Relaxed structures from a DFT study of Ta on Cd's site in CdS (F-43m)

They can include metastable forms and reference structures, such as a clean host or a free molecule. Learned potentials proposed many of the starting structures, and made any amorphous part.

A periodic cell (Cd26S27Ta, charge +3), relaxed in r2SCAN:
54
Lattice="-8.8163 0 8.8163 0 8.8163 8.8163 -8.8163 8.8163 0" pbc="T T T"
Cd -3.04 3.042 0.118
Cd -5.809 5.812 0.094
Cd -5.875 2.944 2.944
Cd -2.946 5.879 2.947
Cd -3.011 0.103 3.014
Cd -0.113 3.033 3.031
Cd -8.714 5.798 3.021
Cd -5.801 8.725 3.015
S -4.405 4.399 4.41
S -7.355 7.357 4.427
S -10.268 10.268 4.43
Cd -5.795 0.106 5.795
Cd -8.711 3.023 5.796
Cd -0.096 5.809 5.806
Cd -3.027 8.719 5.791
Cd -2.939 2.945 5.877
Cd -11.736 5.907 5.894
Cd -5.87 5.875 5.871
Cd -8.812 8.817 5.923
Cd -5.904 11.745 5.899
S -10.284 7.346 7.347
S -7.346 10.283 7.347
S -7.361 4.425 7.361
S -4.425 7.357 7.358
S -13.202 10.267 7.363
S -10.269 13.203 7.362
Cd -5.786 3.031 8.703
Cd -3.007 5.81 8.721
Cd -8.815 5.931 8.815
Cd -11.708 8.817 8.82
Cd -5.923 8.819 8.813
Cd -8.814 11.714 8.816
Ta -8.808 17.597 8.827
S -16.313 10.138 10.129
S -10.165 16.286 10.162
S -10.271 4.428 10.273
S -7.347 7.347 10.285
S -13.207 7.358 10.276
S -10.284 10.284 10.285
S -4.427 10.268 10.273
S -13.221 13.226 10.299
S -7.357 13.201 10.274
Cd -5.896 5.906 11.733
Cd -8.819 8.819 11.709
Cd -11.734 11.743 11.729
S -10.273 7.36 13.209
S -13.228 10.31 13.223
S -7.362 10.268 13.206
S -16.148 13.228 13.226
S -10.302 13.22 13.226
S -13.221 16.152 13.221
S -13.229 13.229 16.146
S -10.124 10.13 16.324
S -16.283 16.289 16.285

A periodic cell (Cd26S27Ta, charge +1, atomic moments summing to 1.3 μB), relaxed in r2SCAN:
54
Lattice="-8.8163 0 8.8163 0 8.8163 8.8163 -8.8163 8.8163 0" pbc="T T T"
Cd -2.951 2.96 0.025
Cd -5.859 5.863 0.021
Cd -5.877 2.941 2.94
Cd -2.942 5.885 2.942
Cd -2.954 0.023 2.954
Cd -0.023 2.96 2.951
Cd -8.796 5.861 2.959
Cd -5.856 8.8 2.96
S -4.407 4.404 4.409
S -7.351 7.35 4.409
S -10.279 10.277 4.408
Cd -5.861 0.023 5.862
Cd -2.939 2.942 5.876
Cd -8.793 2.958 5.866
Cd -11.749 5.894 5.885
Cd -5.874 5.884 5.875
Cd -0.019 5.864 5.859
Cd -8.816 8.825 5.89
Cd -2.96 8.8 5.857
Cd -5.888 11.76 5.888
S -10.285 7.347 7.347
S -7.346 10.284 7.348
S -7.35 4.411 7.351
S -4.407 7.351 7.353
S -13.224 10.278 7.352
S -10.28 13.22 7.351
Cd -5.866 2.958 8.793
Cd -8.816 5.899 8.815
Cd -2.955 5.865 8.797
Cd -11.743 8.825 8.816
Cd -5.89 8.825 8.815
Cd -8.817 11.75 8.816
Ta -8.813 17.616 8.819
S -16.236 10.208 10.212
S -10.215 16.223 10.218
S -10.281 4.412 10.283
S -7.346 7.347 10.286
S -13.223 7.351 10.282
S -10.285 10.284 10.286
S -4.406 10.277 10.281
S -13.228 13.22 10.288
S -7.35 13.218 10.284
Cd -5.885 5.894 11.745
Cd -8.817 8.825 11.741
Cd -11.747 11.759 11.742
S -10.28 7.351 13.225
S -13.223 10.303 13.226
S -7.352 10.277 13.226
S -16.157 13.221 13.221
S -10.293 13.218 13.23
S -13.223 16.159 13.225
S -10.21 10.206 16.242
S -13.219 13.22 16.16
S -16.23 16.223 16.234

A periodic cell (Cd26S27Ta, charge +2, atomic moments summing to 0.7 μB), relaxed in r2SCAN:
54
Lattice="-8.8163 0 8.8163 0 8.8163 8.8163 -8.8163 8.8163 0" pbc="T T T"
Cd -2.977 2.983 0.063
Cd -5.834 5.837 0.061
Cd -5.881 2.944 2.945
Cd -2.938 5.876 2.947
Cd -2.977 0.067 2.981
Cd -0.071 3.006 2.997
Cd -8.759 5.836 2.986
Cd -5.833 8.757 2.983
S -4.407 4.401 4.409
S -7.359 7.354 4.418
S -10.263 10.275 4.419
Cd -5.838 0.065 5.837
Cd -8.746 3.001 5.823
Cd -0.058 5.838 5.831
Cd -2.986 8.755 5.833
Cd -2.935 2.945 5.873
Cd -11.748 5.904 5.893
Cd -5.877 5.875 5.87
Cd -8.812 8.822 5.912
Cd -5.887 11.748 5.898
S -10.286 7.349 7.346
S -7.344 10.285 7.349
S -7.362 4.42 7.357
S -4.426 7.351 7.352
S -13.209 10.278 7.354
S -10.267 13.212 7.353
Cd -5.842 2.98 8.755
Cd -2.98 5.837 8.755
Cd -8.817 5.922 8.815
Cd -11.727 8.823 8.816
Cd -5.905 8.823 8.816
Cd -8.814 11.73 8.816
Ta -8.812 17.601 8.82
S -16.269 10.152 10.155
S -10.212 16.273 10.164
S -10.27 4.421 10.276
S -7.346 7.349 10.285
S -13.205 7.352 10.283
S -10.285 10.285 10.283
S -4.422 10.278 10.281
S -13.229 13.221 10.288
S -7.361 13.211 10.282
Cd -5.884 5.904 11.737
Cd -8.819 8.823 11.719
Cd -11.747 11.746 11.73
S -10.27 7.358 13.216
S -13.223 10.3 13.225
S -7.366 10.274 13.217
S -16.141 13.226 13.227
S -10.306 13.223 13.223
S -13.224 16.165 13.225
S -13.218 13.222 16.159
S -10.176 10.147 16.302
S -16.237 16.27 16.286

A periodic cell (Cd63S64Ta, charge +3), relaxed in r2SCAN:
128
Lattice="-11.755 0 11.755 0 11.755 11.755 -11.755 11.755 0" pbc="T T T"
Cd -5.883 5.885 0.001
Cd -3.046 3.046 0.113
Cd -8.733 8.734 0.099
Cd -3.028 0.102 3.03
Cd -5.903 2.957 2.958
Cd -0.11 3.041 3.04
Cd -8.799 5.855 2.958
Cd -2.959 5.907 2.958
Cd -11.654 8.725 3.031
Cd -5.855 8.8 2.958
Cd -8.728 11.657 3.028
S -4.405 4.403 4.406
S -7.349 7.347 4.408
S -10.298 10.298 4.43
S -13.209 13.208 4.431
Cd -5.876 0.002 5.877
Cd -8.799 2.957 5.854
Cd -2.957 2.957 5.903
Cd -11.756 5.879 5.879
Cd -5.878 5.877 5.879
Cd -0.001 5.883 5.88
Cd -14.691 8.823 5.903
Cd -8.799 8.8 5.903
Cd -2.958 8.801 5.854
Cd -11.753 11.756 5.95
Cd -5.881 11.759 5.876
Cd -8.822 14.695 5.904
S -10.295 7.344 7.347
S -7.345 10.294 7.346
S -16.165 13.215 7.346
S -13.216 16.164 7.346
S -7.35 4.403 7.352
S -4.406 7.347 7.35
S -13.23 10.28 7.36
S -10.28 13.23 7.361
Cd -8.722 0.104 8.722
Cd -11.651 3.033 8.723
Cd -0.101 8.73 8.728
Cd -3.038 11.653 8.721
Cd -5.853 2.957 8.8
Cd -14.691 5.907 8.819
Cd -8.799 5.904 8.799
Cd -2.956 5.856 8.8
Cd -17.608 8.823 8.82
Cd -11.747 8.826 8.824
Cd -5.902 8.8 8.799
Cd -8.825 11.749 8.824
Cd -14.686 11.765 8.825
Cd -11.764 14.689 8.825
Cd -5.907 14.695 8.82
Cd -8.822 17.611 8.82
S -10.302 4.429 10.301
S -7.346 7.344 10.296
S -13.231 7.36 10.281
S -16.152 10.28 10.281
S -10.287 10.286 10.287
S -4.43 10.298 10.3
S -19.08 13.208 10.302
S -13.223 13.223 10.287
S -7.361 13.23 10.281
S -16.165 16.164 10.295
S -10.28 16.151 10.281
S -13.21 19.08 10.3
Cd -8.717 3.039 11.647
Cd -3.025 8.73 11.657
Cd -8.824 8.826 11.747
Cd -14.687 14.688 11.747
Cd -5.875 5.882 11.756
Cd -11.755 5.954 11.755
Cd -14.688 8.827 11.764
Cd -17.562 11.755 11.759
Cd -11.756 11.757 11.755
Cd -5.95 11.757 11.753
Cd -8.825 14.689 11.764
Cd -11.755 17.564 11.756
Ta -11.75 23.492 11.764
S -22.188 13.082 13.077
S -13.092 22.174 13.091
S -13.211 4.431 13.211
S -16.166 7.345 13.217
S -10.28 7.36 13.231
S -19.082 10.298 13.213
S -13.224 10.286 13.224
S -7.359 10.28 13.231
S -16.151 13.23 13.231
S -10.287 13.223 13.224
S -4.431 13.208 13.211
S -19.112 16.154 13.242
S -13.23 16.15 13.231
S -7.345 16.164 13.217
S -16.15 19.114 13.241
S -10.299 19.079 13.212
Cd -8.82 5.907 14.69
Cd -11.764 8.827 14.687
Cd -5.902 8.823 14.691
Cd -14.688 11.749 14.687
Cd -8.824 11.765 14.686
Cd -17.608 14.694 14.69
Cd -11.747 14.688 14.687
Cd -14.691 17.61 14.69
S -13.216 7.346 16.166
S -16.166 10.295 16.166
S -10.281 10.28 16.152
S -19.117 13.243 16.151
S -13.231 13.23 16.151
S -7.346 13.214 16.166
S -22.024 16.155 16.154
S -16.166 16.166 16.166
S -10.295 16.163 16.167
S -19.1 19.101 16.165
S -13.241 19.112 16.154
S -16.151 22.025 16.152
Cd -8.82 8.823 17.607
Cd -11.758 11.757 17.561
Cd -14.691 14.694 17.607
Cd -17.634 17.637 17.632
S -13.213 10.3 19.082
S -16.155 13.244 19.113
S -10.302 13.208 19.082
S -19.102 16.168 19.1
S -13.243 16.151 19.115
S -22.025 19.115 19.114
S -16.166 19.101 19.1
S -19.111 22.024 19.111
S -16.157 16.156 22.023
S -19.117 19.116 22.026
S -13.075 13.073 22.194
S -22.176 22.177 22.174

A periodic cell (Cd63S64Ta, charge +1, atomic moments summing to 1.3 μB), relaxed in r2SCAN:
128
Lattice="-11.755 0 11.755 0 11.755 11.755 -11.755 11.755 0" pbc="T T T"
Cd -2.951 2.952 0.025
Cd -5.876 5.877 0
Cd -8.8 8.799 0.023
Cd -5.883 2.943 2.944
Cd -8.812 5.871 2.944
Cd -2.944 5.885 2.944
Cd -5.872 8.813 2.944
Cd -2.954 0.021 2.955
Cd -0.024 2.953 2.952
Cd -11.732 8.798 2.957
Cd -8.801 11.732 2.954
S -4.407 4.405 4.408
S -7.348 7.346 4.408
S -10.291 10.289 4.412
S -13.219 13.216 4.411
Cd -5.878 -0.002 5.878
Cd -8.812 2.943 5.873
Cd -2.943 2.943 5.883
Cd -11.756 5.876 5.88
Cd -5.878 5.878 5.878
Cd 0.001 5.877 5.877
Cd -14.692 8.818 5.887
Cd -8.812 8.813 5.884
Cd -2.943 8.813 5.872
Cd -11.755 11.756 5.899
Cd -5.878 11.757 5.878
Cd -8.819 14.693 5.887
S -7.348 4.404 7.349
S -10.289 7.344 7.347
S -4.407 7.346 7.349
S -7.346 10.288 7.347
S -16.164 13.218 7.346
S -13.221 16.161 7.346
S -13.226 10.282 7.351
S -10.284 13.223 7.352
Cd -8.801 0.02 8.801
Cd -5.872 2.943 8.812
Cd -11.731 2.952 8.805
Cd -14.692 5.885 8.819
Cd -8.812 5.884 8.812
Cd -2.943 5.872 8.812
Cd -17.624 8.818 8.819
Cd -11.752 8.82 8.819
Cd -5.883 8.813 8.812
Cd -0.022 8.8 8.8
Cd -2.954 11.732 8.802
Cd -14.691 11.758 8.819
Cd -8.819 11.753 8.819
Cd -11.758 14.691 8.819
Cd -5.886 14.693 8.819
Cd -8.818 17.624 8.819
S -10.291 4.41 10.292
S -13.226 7.349 10.284
S -7.346 7.344 10.29
S -16.159 10.282 10.285
S -10.286 10.284 10.287
S -4.411 10.289 10.292
S -19.099 13.216 10.291
S -13.224 13.221 10.287
S -7.351 13.224 10.285
S -16.164 16.161 10.29
S -10.284 16.156 10.285
S -13.219 19.096 10.291
Cd -8.804 2.952 11.732
Cd -2.955 8.8 11.733
Cd -11.755 5.901 11.755
Cd -5.879 5.877 11.756
Cd -14.692 8.82 11.758
Cd -8.819 8.82 11.752
Cd -17.612 11.756 11.755
Cd -11.755 11.755 11.755
Cd -5.899 11.756 11.756
Cd -14.691 14.691 11.752
Cd -8.819 14.691 11.759
Cd -11.755 17.612 11.755
Ta -11.754 23.497 11.757
S -22.122 13.139 13.143
S -13.146 22.113 13.148
S -13.219 4.411 13.22
S -16.164 7.344 13.222
S -10.284 7.349 13.227
S -19.098 10.289 13.22
S -13.224 10.284 13.225
S -7.35 10.282 13.227
S -16.159 13.223 13.227
S -10.286 13.221 13.225
S -4.41 13.216 13.22
S -19.113 16.149 13.227
S -13.226 16.156 13.226
S -7.346 16.161 13.222
S -16.154 19.108 13.228
S -10.29 19.095 13.22
Cd -8.818 5.886 14.691
Cd -11.758 8.82 14.692
Cd -5.887 8.818 14.692
Cd -14.691 11.753 14.691
Cd -8.819 11.758 14.692
Cd -17.624 14.693 14.691
Cd -11.752 14.691 14.691
Cd -14.692 17.623 14.692
S -13.221 7.344 16.165
S -16.164 10.288 16.165
S -10.284 10.282 16.16
S -19.112 13.226 16.153
S -13.226 13.224 16.16
S -7.346 13.218 16.165
S -22.038 16.149 16.152
S -16.164 16.161 16.165
S -10.289 16.161 16.165
S -19.101 19.098 16.164
S -13.228 19.107 16.155
S -16.153 22.035 16.154
Cd -8.818 8.818 17.623
Cd -11.755 11.756 17.612
Cd -14.691 14.693 17.624
Cd -17.633 17.633 17.633
S -13.219 10.289 19.1
S -16.152 13.226 19.114
S -10.291 13.216 19.1
S -13.227 16.148 19.115
S -19.101 16.161 19.102
S -22.037 19.108 19.112
S -16.163 19.097 19.102
S -19.111 22.035 19.112
S -16.151 16.149 22.04
S -19.111 19.108 22.038
S -13.141 13.138 22.125
S -22.118 22.113 22.12

A periodic cell (Cd63S64Ta, charge +2, atomic moments summing to 0.7 μB), relaxed in r2SCAN:
128
Lattice="-11.755 0 11.755 0 11.755 11.755 -11.755 11.755 0" pbc="T T T"
Cd -5.875 5.876 0.003
Cd -2.982 2.982 0.062
Cd -8.767 8.767 0.061
Cd -2.982 0.055 2.984
Cd -5.894 2.951 2.953
Cd -0.061 2.993 2.993
Cd -8.809 5.864 2.951
Cd -2.946 5.891 2.951
Cd -11.702 8.771 2.984
Cd -5.86 8.804 2.953
Cd -8.773 11.696 2.983
S -4.403 4.403 4.408
S -7.349 7.345 4.408
S -10.301 10.293 4.415
S -13.206 13.21 4.416
Cd -5.877 0.001 5.878
Cd -8.811 2.947 5.867
Cd -2.944 2.948 5.889
Cd -5.877 5.877 5.878
Cd -14.694 8.823 5.894
Cd -8.81 8.806 5.889
Cd -2.945 8.807 5.868
Cd -11.753 11.755 5.926
Cd -5.878 11.755 5.878
Cd -8.815 14.69 5.894
S -7.351 4.403 7.349
S -10.295 7.343 7.345
S -4.404 7.346 7.349
S -7.349 10.289 7.344
S -16.161 13.217 7.344
S -13.214 16.162 7.345
S -13.228 10.28 7.355
S -10.28 13.226 7.356
Cd -8.773 0.054 8.773
Cd -11.695 2.99 8.765
Cd -5.862 2.95 8.804
Cd -14.695 5.894 8.823
Cd -8.81 5.89 8.806
Cd -2.945 5.865 8.805
Cd -17.617 8.819 8.819
Cd -11.75 8.823 8.822
Cd -5.895 8.803 8.803
Cd -0.053 8.771 8.772
Cd -2.983 11.695 8.773
Cd -14.69 11.761 8.822
Cd -8.82 11.75 8.823
Cd -11.759 14.69 8.823
Cd -5.892 14.693 8.821
Cd -8.815 17.617 8.823
S -10.302 4.415 10.296
S -7.349 7.341 10.291
S -13.229 7.354 10.282
S -16.157 10.281 10.283
S -10.286 10.284 10.287
S -4.423 10.29 10.291
S -19.089 13.214 10.291
S -13.223 13.221 10.287
S -7.353 13.226 10.284
S -16.162 16.163 10.29
S -10.28 16.154 10.283
S -13.208 19.09 10.293
Cd -8.775 2.981 11.696
Cd -8.82 8.823 11.75
Cd -2.987 8.766 11.695
Cd -14.69 14.689 11.749
Cd -11.755 5.928 11.755
Cd -5.88 5.876 11.753
Cd -14.691 8.823 11.761
Cd -17.592 11.756 11.755
Cd -11.755 11.755 11.755
Cd -5.918 11.757 11.756
Cd -8.82 14.689 11.762
Cd -11.755 17.588 11.755
Ta -11.753 23.494 11.758
S -22.133 13.099 13.089
S -13.146 22.152 13.091
S -13.208 4.416 13.216
S -16.16 7.342 13.221
S -10.28 7.354 13.229
S -19.086 10.29 13.221
S -13.223 10.284 13.224
S -7.352 10.281 13.228
S -16.157 13.226 13.228
S -10.286 13.221 13.224
S -4.42 13.214 13.221
S -19.115 16.147 13.228
S -13.228 16.154 13.228
S -7.347 16.163 13.221
S -16.156 19.109 13.229
S -10.3 19.089 13.219
Cd -8.815 5.895 14.688
Cd -11.76 8.823 14.689
Cd -5.892 8.819 14.691
Cd -14.69 11.75 14.687
Cd -8.82 11.761 14.688
Cd -17.619 14.692 14.69
Cd -11.75 14.69 14.688
Cd -14.696 17.617 14.688
S -19.114 13.228 16.15
S -13.238 19.114 16.148
S -13.215 7.344 16.167
S -16.16 10.289 16.168
S -10.281 10.28 16.156
S -13.229 13.226 16.155
S -7.348 13.217 16.168
S -22.027 16.148 16.151
S -16.165 16.162 16.165
S -10.295 16.161 16.167
S -19.101 19.099 16.165
S -16.152 22.033 16.151
Cd -8.816 8.823 17.617
Cd -11.757 11.755 17.584
Cd -14.695 14.689 17.616
Cd -23.505 17.635 17.635
Cd -17.633 17.634 17.633
Cd -11.76 17.634 17.632
S -13.208 10.294 19.096
S -16.151 13.228 19.117
S -10.303 13.209 19.096
S -13.237 16.147 19.117
S -19.099 16.162 19.101
S -22.027 19.115 19.119
S -16.164 19.099 19.101
S -19.112 22.033 19.115
S -16.15 16.147 22.038
S -19.109 19.109 22.037
S -13.132 13.096 22.181
S -22.119 22.151 22.176

A periodic cell (Cd26S27Ta, charge +3), relaxed in HSE06:
54
Lattice="-8.8163 0 8.8163 0 8.8163 8.8163 -8.8163 8.8163 0" pbc="T T T"
Cd -3.038 3.041 0.113
Cd -5.803 5.809 0.094
Cd -5.874 2.945 2.943
Cd -2.945 5.879 2.947
Cd -3.016 0.104 3.017
Cd -0.111 3.037 3.032
Cd -8.718 5.796 3.023
Cd -5.795 8.725 3.021
S -4.405 4.399 4.41
S -7.355 7.355 4.42
S -10.269 10.269 4.423
Cd -5.794 0.105 5.794
Cd -8.713 3.024 5.796
Cd -0.096 5.807 5.801
Cd -3.027 8.721 5.791
Cd -2.939 2.945 5.876
Cd -11.737 5.904 5.893
Cd -5.87 5.877 5.872
Cd -8.813 8.819 5.919
Cd -5.9 11.745 5.896
S -10.285 7.344 7.347
S -7.345 10.284 7.348
S -7.359 4.418 7.359
S -4.418 7.356 7.358
S -13.208 10.269 7.361
S -10.271 13.21 7.36
Cd -5.786 3.034 8.705
Cd -3.011 5.808 8.722
Cd -8.815 5.926 8.815
Cd -11.713 8.819 8.819
Cd -5.918 8.82 8.813
Cd -8.816 11.72 8.817
Ta -8.816 17.611 8.81
S -16.321 10.128 10.127
S -10.148 16.298 10.151
S -10.273 4.421 10.273
S -7.346 7.346 10.286
S -13.212 7.356 10.278
S -10.285 10.283 10.287
S -4.421 10.269 10.272
S -13.221 13.224 10.3
S -7.356 13.208 10.275
Cd -5.894 5.905 11.735
Cd -8.819 8.82 11.714
Cd -11.735 11.745 11.733
S -10.276 7.358 13.214
S -13.225 10.306 13.224
S -7.361 10.27 13.213
S -16.147 13.227 13.226
S -10.301 13.218 13.229
S -13.222 16.149 13.223
S -13.227 13.226 16.146
S -10.124 10.123 16.331
S -16.293 16.296 16.298

A periodic cell (Cd26S27Ta, charge +2, net moment 1 μB), relaxed in HSE06:
54
Lattice="-8.8163 0 8.8163 0 8.8163 8.8163 -8.8163 8.8163 0" pbc="T T T"
Cd -2.977 2.985 0.067
Cd -5.827 5.832 0.066
Cd -5.877 2.948 2.945
Cd -2.941 5.877 2.945
Cd -2.978 0.068 2.983
Cd -0.065 3.001 2.994
Cd -8.763 5.838 2.984
Cd -5.832 8.758 2.986
S -4.406 4.403 4.41
S -7.357 7.348 4.413
S -10.269 10.28 4.416
Cd -5.837 0.066 5.833
Cd -8.753 2.999 5.823
Cd -0.054 5.84 5.832
Cd -2.985 8.757 5.831
Cd -2.939 2.947 5.874
Cd -11.749 5.901 5.892
Cd -5.875 5.875 5.871
Cd -8.812 8.823 5.905
Cd -5.884 11.749 5.894
S -10.286 7.348 7.346
S -4.418 7.349 7.349
S -7.343 10.285 7.349
S -10.27 13.217 7.349
S -7.361 4.413 7.352
S -13.216 10.279 7.351
Cd -5.841 2.984 8.751
Cd -2.987 5.832 8.751
Cd -8.816 5.914 8.815
Cd -11.735 8.823 8.815
Cd -5.897 8.823 8.816
Cd -8.816 11.737 8.816
Ta -8.815 17.614 8.82
S -16.245 10.16 10.158
S -10.227 16.266 10.161
S -10.27 4.415 10.282
S -7.345 7.348 10.286
S -13.212 7.35 10.286
S -10.287 10.285 10.284
S -4.416 10.28 10.284
S -13.23 13.218 10.286
S -7.359 13.217 10.285
Cd -5.883 5.901 11.738
Cd -8.82 8.824 11.727
Cd -11.749 11.748 11.736
S -10.274 7.35 13.221
S -13.223 10.293 13.225
S -7.361 10.279 13.219
S -16.147 13.225 13.226
S -10.301 13.223 13.223
S -13.223 16.163 13.224
S -13.216 13.218 16.162
S -10.199 10.157 16.298
S -16.221 16.265 16.291

A periodic cell (Cd26S27Ta, charge +1, net moment 2 μB), relaxed in HSE06:
54
Lattice="-8.8163 0 8.8163 0 8.8163 8.8163 -8.8163 8.8163 0" pbc="T T T"
Cd -2.951 2.96 0.025
Cd -5.859 5.863 0.021
Cd -5.877 2.941 2.94
Cd -2.942 5.885 2.942
Cd -2.954 0.023 2.954
Cd -0.023 2.96 2.951
Cd -8.796 5.861 2.959
Cd -5.856 8.8 2.96
S -4.407 4.404 4.409
S -7.351 7.35 4.409
S -10.279 10.277 4.408
Cd -5.861 0.023 5.862
Cd -2.939 2.942 5.876
Cd -8.793 2.958 5.866
Cd -11.749 5.894 5.885
Cd -5.874 5.884 5.875
Cd -0.019 5.864 5.859
Cd -8.816 8.825 5.89
Cd -2.96 8.8 5.857
Cd -5.888 11.76 5.888
S -10.285 7.347 7.347
S -7.346 10.284 7.348
S -7.35 4.411 7.351
S -4.407 7.351 7.353
S -13.224 10.278 7.352
S -10.28 13.22 7.351
Cd -5.866 2.958 8.793
Cd -8.816 5.899 8.815
Cd -2.955 5.865 8.797
Cd -11.743 8.825 8.816
Cd -5.89 8.825 8.815
Cd -8.817 11.75 8.816
Ta -8.813 17.616 8.819
S -16.236 10.208 10.212
S -10.215 16.223 10.218
S -10.281 4.412 10.283
S -7.346 7.347 10.286
S -13.223 7.351 10.282
S -10.285 10.284 10.286
S -4.406 10.277 10.281
S -13.228 13.22 10.288
S -7.35 13.218 10.284
Cd -5.885 5.894 11.745
Cd -8.817 8.825 11.741
Cd -11.747 11.759 11.742
S -10.28 7.351 13.225
S -13.223 10.303 13.226
S -7.352 10.277 13.226
S -16.157 13.221 13.221
S -10.293 13.218 13.23
S -13.223 16.159 13.225
S -10.21 10.206 16.242
S -13.219 13.22 16.16
S -16.23 16.223 16.234

A periodic cell (Cd26S27Ta, charge +3), relaxed in DD-RSH-CAM:
54
Lattice="-8.8163 0 8.8163 0 8.8163 8.8163 -8.8163 8.8163 0" pbc="T T T"
Cd -3.035 3.038 0.111
Cd -5.804 5.809 0.095
Cd -5.875 2.944 2.943
Cd -2.945 5.879 2.946
Cd -3.015 0.104 3.017
Cd -0.109 3.034 3.029
Cd -8.718 5.799 3.021
Cd -5.798 8.725 3.018
S -4.405 4.4 4.41
S -7.356 7.356 4.422
S -10.268 10.269 4.425
Cd -5.793 0.105 5.794
Cd -8.713 3.025 5.795
Cd -0.096 5.807 5.801
Cd -3.027 8.721 5.792
Cd -2.939 2.944 5.877
Cd -11.736 5.904 5.894
Cd -5.871 5.876 5.872
Cd -8.813 8.818 5.92
Cd -5.9 11.744 5.897
S -10.285 7.345 7.347
S -7.346 10.284 7.347
S -7.36 4.421 7.36
S -4.42 7.357 7.359
S -13.207 10.268 7.362
S -10.27 13.208 7.361
Cd -5.787 3.032 8.708
Cd -3.011 5.807 8.721
Cd -8.816 5.926 8.815
Cd -11.712 8.819 8.819
Cd -5.92 8.82 8.813
Cd -8.816 11.718 8.817
Ta -8.812 17.607 8.82
S -16.318 10.134 10.129
S -10.151 16.295 10.153
S -10.272 4.423 10.273
S -7.346 7.346 10.286
S -13.211 7.357 10.276
S -10.285 10.284 10.286
S -4.423 10.269 10.272
S -13.221 13.225 10.301
S -7.357 13.207 10.274
Cd -5.895 5.904 11.735
Cd -8.818 8.82 11.712
Cd -11.735 11.743 11.733
S -10.275 7.359 13.213
S -13.226 10.306 13.223
S -7.361 10.269 13.211
S -16.146 13.226 13.225
S -10.302 13.22 13.227
S -13.221 16.148 13.223
S -13.228 13.227 16.146
S -10.126 10.126 16.328
S -16.293 16.297 16.295

A periodic cell (Cd26S27Ta, charge +2, net moment 1 μB), relaxed in DD-RSH-CAM:
54
Lattice="-8.8163 0 8.8163 0 8.8163 8.8163 -8.8163 8.8163 0" pbc="T T T"
Cd -2.974 2.984 0.066
Cd -5.828 5.832 0.065
Cd -5.877 2.947 2.944
Cd -2.941 5.877 2.944
Cd -2.975 0.066 2.981
Cd -0.059 2.995 2.989
Cd -8.767 5.842 2.981
Cd -5.836 8.761 2.983
S -4.406 4.404 4.41
S -7.357 7.348 4.412
S -10.268 10.28 4.414
Cd -5.84 0.064 5.835
Cd -8.758 2.993 5.828
Cd -0.049 5.844 5.836
Cd -2.981 8.76 5.834
Cd -2.939 2.946 5.875
Cd -11.749 5.899 5.891
Cd -5.876 5.875 5.872
Cd -8.812 8.823 5.904
Cd -5.883 11.749 5.893
S -10.286 7.348 7.346
S -4.416 7.35 7.348
S -7.342 10.286 7.349
S -10.27 13.219 7.348
S -7.362 4.412 7.351
S -13.218 10.279 7.351
Cd -5.843 2.983 8.752
Cd -2.986 5.832 8.752
Cd -8.816 5.913 8.815
Cd -11.736 8.823 8.815
Cd -5.896 8.823 8.816
Cd -8.815 11.737 8.816
Ta -8.815 17.615 8.82
S -16.246 10.16 10.152
S -10.225 16.267 10.155
S -10.27 4.414 10.283
S -7.345 7.348 10.287
S -13.214 7.352 10.286
S -10.287 10.285 10.284
S -4.414 10.279 10.283
S -13.23 13.219 10.286
S -7.359 13.219 10.286
Cd -5.883 5.9 11.739
Cd -8.82 8.823 11.728
Cd -11.75 11.748 11.737
S -10.274 7.35 13.222
S -13.223 10.291 13.225
S -7.362 10.28 13.221
S -16.148 13.225 13.226
S -10.3 13.223 13.224
S -13.223 16.164 13.224
S -13.216 13.218 16.163
S -10.199 10.157 16.304
S -16.223 16.267 16.298

A periodic cell (Cd26S27Ta, charge +1, net moment 2 μB), relaxed in DD-RSH-CAM:
54
Lattice="-8.8163 0 8.8163 0 8.8163 8.8163 -8.8163 8.8163 0" pbc="T T T"
Cd -2.951 2.96 0.025
Cd -5.859 5.863 0.021
Cd -5.877 2.941 2.94
Cd -2.942 5.885 2.942
Cd -2.954 0.023 2.954
Cd -0.023 2.96 2.951
Cd -8.796 5.861 2.959
Cd -5.856 8.8 2.96
S -4.407 4.404 4.409
S -7.351 7.35 4.409
S -10.279 10.277 4.408
Cd -5.861 0.023 5.862
Cd -2.939 2.942 5.876
Cd -8.793 2.958 5.866
Cd -11.749 5.894 5.885
Cd -5.874 5.884 5.875
Cd -0.019 5.864 5.859
Cd -8.816 8.825 5.89
Cd -2.96 8.8 5.857
Cd -5.888 11.76 5.888
S -10.285 7.347 7.347
S -7.346 10.284 7.348
S -7.35 4.411 7.351
S -4.407 7.351 7.353
S -13.224 10.278 7.352
S -10.28 13.22 7.351
Cd -5.866 2.958 8.793
Cd -8.816 5.899 8.815
Cd -2.955 5.865 8.797
Cd -11.743 8.825 8.816
Cd -5.89 8.825 8.815
Cd -8.817 11.75 8.816
Ta -8.813 17.616 8.819
S -16.236 10.208 10.212
S -10.215 16.223 10.218
S -10.281 4.412 10.283
S -7.346 7.347 10.286
S -13.223 7.351 10.282
S -10.285 10.284 10.286
S -4.406 10.277 10.281
S -13.228 13.22 10.288
S -7.35 13.218 10.284
Cd -5.885 5.894 11.745
Cd -8.817 8.825 11.741
Cd -11.747 11.759 11.742
S -10.28 7.351 13.225
S -13.223 10.303 13.226
S -7.352 10.277 13.226
S -16.157 13.221 13.221
S -10.293 13.218 13.23
S -13.223 16.159 13.225
S -10.21 10.206 16.242
S -13.219 13.22 16.16
S -16.23 16.223 16.234
